Relaxed structures: AgCu6

Films of AgCu6 with (110) faces were cut to different thicknesses. Each has the bulk's composition, and bare surfaces. Indices refer to the conventional cell of the ordered crystal (Immm). On the cubic axes of the simpler crystal in which Cu and Ag aren't told apart, (110) is of the type {111}. The in-plane lattice was held at the bulk's, and all atoms relaxed.

The (110) surface of AgCu6 (Immm), 4.2 Å film, relaxed in r2SCAN:
14
Lattice="9.6358 0.0219 0 -0.9992 4.2511 0 0 0 15.0977" pbc="T T F"
Ag -0.362 1.542 6.343
Cu 4.069 0.381 6.541
Cu 6.559 0.965 6.53
Cu 2.334 2.215 6.53
Cu 4.824 2.801 6.541
Cu 7.313 3.362 6.575
Cu 0.592 4.026 6.575
Cu 7.957 0.622 8.523
Cu 1.236 1.285 8.523
Cu 5.479 0.016 8.557
Cu 3.725 1.846 8.557
Cu 6.214 2.433 8.567
Cu 1.989 3.683 8.567
Ag -0.725 3.083 8.754

The (110) surface of AgCu6 (Immm), 4.2 Å film, relaxed in PBEsol:
14
Lattice="9.5343 0 0 -0.9983 4.2473 0 0 0 15.0977" pbc="T T F"
Ag -0.365 1.551 6.353
Cu 4.021 0.375 6.544
Cu 6.498 0.956 6.535
Cu 2.293 2.209 6.535
Cu 4.769 2.792 6.544
Cu 7.248 3.353 6.572
Cu 0.553 4.021 6.572
Cu 7.895 0.601 8.526
Cu 1.2 1.268 8.526
Cu 3.679 1.829 8.554
Cu 6.155 2.413 8.563
Cu 1.95 3.666 8.563
Cu 4.427 4.246 8.554
Ag -0.722 3.071 8.745

The (110) surface of AgCu6 (Immm), 6.3 Å film, relaxed in r2SCAN:
21
Lattice="9.6358 0.0219 0 -0.9992 4.2511 0 0 0 17.1953" pbc="T T F"
Ag -0.365 1.555 6.326
Cu 7.259 3.405 6.544
Cu 0.62 4.088 6.544
Cu 4.069 0.427 6.568
Cu 6.552 1.006 6.573
Cu 2.322 2.255 6.573
Cu 4.803 2.843 6.568
Cu 5.468 0.053 8.598
Cu 7.973 0.642 8.598
Cu 1.213 1.296 8.598
Cu 3.718 1.885 8.598
Cu 6.215 2.472 8.598
Ag -0.725 3.084 8.598
Cu 1.971 3.717 8.598
Cu 2.633 0.932 10.622
Cu 5.116 1.511 10.627
Cu 3.383 3.347 10.627
Cu 5.864 3.934 10.622
Cu 7.566 2.102 10.651
Cu 0.927 2.784 10.651
Ag -0.085 0.362 10.87

The (110) surface of AgCu6 (Immm), 6.3 Å film, relaxed in PBEsol:
21
Lattice="9.5343 0 0 -0.9983 4.2473 0 0 0 17.1953" pbc="T T F"
Ag -0.369 1.57 6.34
Cu 7.196 3.399 6.545
Cu 0.579 4.085 6.545
Cu 4.019 0.426 6.573
Cu 6.488 1.002 6.577
Cu 2.281 2.254 6.577
Cu 4.747 2.839 6.573
Cu 5.413 0.042 8.598
Cu 7.904 0.627 8.598
Cu 1.18 1.288 8.598
Cu 3.671 1.873 8.598
Cu 6.153 2.456 8.598
Ag -0.724 3.081 8.598
Cu 1.933 3.706 8.598
Cu 2.596 0.913 10.618
Cu 5.065 1.488 10.623
Cu 3.338 3.323 10.623
Cu 5.805 3.908 10.618
Cu 7.507 2.077 10.65
Cu 0.89 2.763 10.65
Ag -0.081 0.345 10.855

The (110) surface of AgCu6 (Immm), 8.4 Å film, relaxed in r2SCAN:
28
Lattice="9.6358 0.0219 0 -0.9992 4.2511 0 0 0 19.293" pbc="T T F"
Ag -0.362 1.542 6.301
Cu 7.243 3.399 6.537
Cu 0.638 4.09 6.537
Cu 4.07 0.434 6.587
Cu 6.539 1.009 6.572
Cu 2.333 2.263 6.572
Cu 4.799 2.848 6.587
Cu 5.461 0.069 8.626
Cu 7.948 0.646 8.581
Cu 1.233 1.311 8.581
Cu 3.717 1.902 8.626
Cu 6.216 2.485 8.627
Ag -0.721 3.067 8.559
Cu 1.964 3.728 8.627
Ag -0.092 0.392 10.734
Cu 2.607 0.996 10.666
Cu 5.106 1.578 10.667
Cu 7.59 2.169 10.712
Cu 0.875 2.834 10.712
Cu 3.362 3.411 10.667
Cu 5.859 4.003 10.666
Cu 4.024 0.632 12.706
Cu 6.49 1.217 12.721
Cu 2.285 2.471 12.721
Cu 4.753 3.046 12.706
Cu 1.58 0.081 12.756
Cu 7.186 3.641 12.756
Ag -0.45 1.916 12.992

The (110) surface of AgCu6 (Immm), 8.4 Å film, relaxed in PBEsol:
28
Lattice="9.5343 0 0 -0.9983 4.2473 0 0 0 19.293" pbc="T T F"
Ag -0.368 1.567 6.322
Cu 7.18 3.401 6.541
Cu 0.593 4.094 6.541
Cu 4.018 0.441 6.597
Cu 6.474 1.012 6.58
Cu 2.289 2.27 6.58
Cu 4.742 2.852 6.597
Cu 5.404 0.066 8.629
Cu 7.878 0.639 8.584
Cu 1.198 1.31 8.584
Cu 3.668 1.899 8.629
Cu 6.151 2.477 8.629
Ag -0.722 3.073 8.566
Cu 1.925 3.725 8.629
Ag -0.09 0.383 10.727
Cu 2.571 0.978 10.664
Cu 5.054 1.556 10.664
Cu 7.524 2.145 10.709
Cu 0.844 2.816 10.709
Cu 3.318 3.389 10.664
Cu 5.798 3.977 10.664
Cu 3.98 0.603 12.696
Cu 6.433 1.186 12.713
Cu 2.248 2.443 12.713
Cu 4.704 3.014 12.696
Cu 1.542 0.054 12.752
Cu 7.131 3.608 12.752
Ag -0.444 1.889 12.971

The (110) surface of AgCu6 (Immm), 10.5 Å film, relaxed in r2SCAN:
35
Lattice="9.6358 0.0219 0 -0.9992 4.2511 0 0 0 21.3907" pbc="T T F"
Ag -0.365 1.554 6.289
Cu 7.227 3.418 6.53
Cu 0.644 4.113 6.53
Cu 4.068 0.465 6.603
Cu 6.526 1.032 6.578
Cu 2.334 2.29 6.578
Cu 4.787 2.877 6.603
Ag -0.723 3.077 8.527
Cu 5.455 0.098 8.647
Cu 7.935 0.661 8.571
Cu 1.238 1.33 8.571
Cu 3.709 1.931 8.647
Cu 6.204 2.509 8.629
Cu 1.964 3.756 8.629
Ag -0.088 0.374 10.695
Cu 2.597 1.006 10.695
Cu 5.101 1.594 10.695
Cu 7.571 2.175 10.695
Cu 0.889 2.847 10.695
Cu 3.359 3.428 10.695
Cu 5.864 4.016 10.695
Cu 4.005 0.673 12.744
Cu 4.752 3.091 12.744
Cu 1.524 0.11 12.819
Cu 6.496 1.266 12.762
Cu 2.257 2.513 12.762
Cu 7.223 3.692 12.819
Ag -0.452 1.923 12.863
Cu 5.392 0.306 14.787
Cu 3.673 2.145 14.787
Cu 6.127 2.732 14.813
Cu 1.934 3.99 14.813
Cu 7.817 0.909 14.861
Cu 1.233 1.604 14.861
Ag -0.81 3.446 15.102

The (110) surface of AgCu6 (Immm), 10.5 Å film, relaxed in PBEsol:
35
Lattice="9.5343 0 0 -0.9983 4.2473 0 0 0 21.3907" pbc="T T F"
Ag -0.372 1.582 6.312
Cu 7.166 3.422 6.537
Cu 0.596 4.118 6.537
Cu 4.015 0.472 6.614
Cu 6.463 1.037 6.588
Cu 2.288 2.297 6.588
Cu 4.731 2.882 6.614
Ag -0.725 3.086 8.542
Cu 7.867 0.656 8.578
Cu 1.201 1.33 8.578
Cu 6.139 2.505 8.634
Cu 1.924 3.755 8.634
Cu 5.398 0.098 8.652
Cu 3.66 1.931 8.652
Ag -0.088 0.374 10.695
Cu 2.561 0.997 10.695
Cu 5.046 1.581 10.695
Cu 7.503 2.158 10.695
Cu 0.857 2.837 10.695
Cu 3.314 3.415 10.695
Cu 5.799 3.999 10.695
Cu 3.961 0.65 12.739
Cu 4.701 3.065 12.739
Cu 1.492 0.092 12.813
Cu 6.436 1.241 12.757
Ag -0.449 1.91 12.849
Cu 2.221 2.491 12.757
Cu 7.159 3.665 12.813
Cu 5.344 0.276 14.777
Cu 3.629 2.114 14.777
Cu 6.072 2.699 14.803
Cu 1.897 3.958 14.803
Cu 7.764 0.877 14.854
Cu 1.194 1.574 14.854
Ag -0.802 3.414 15.079
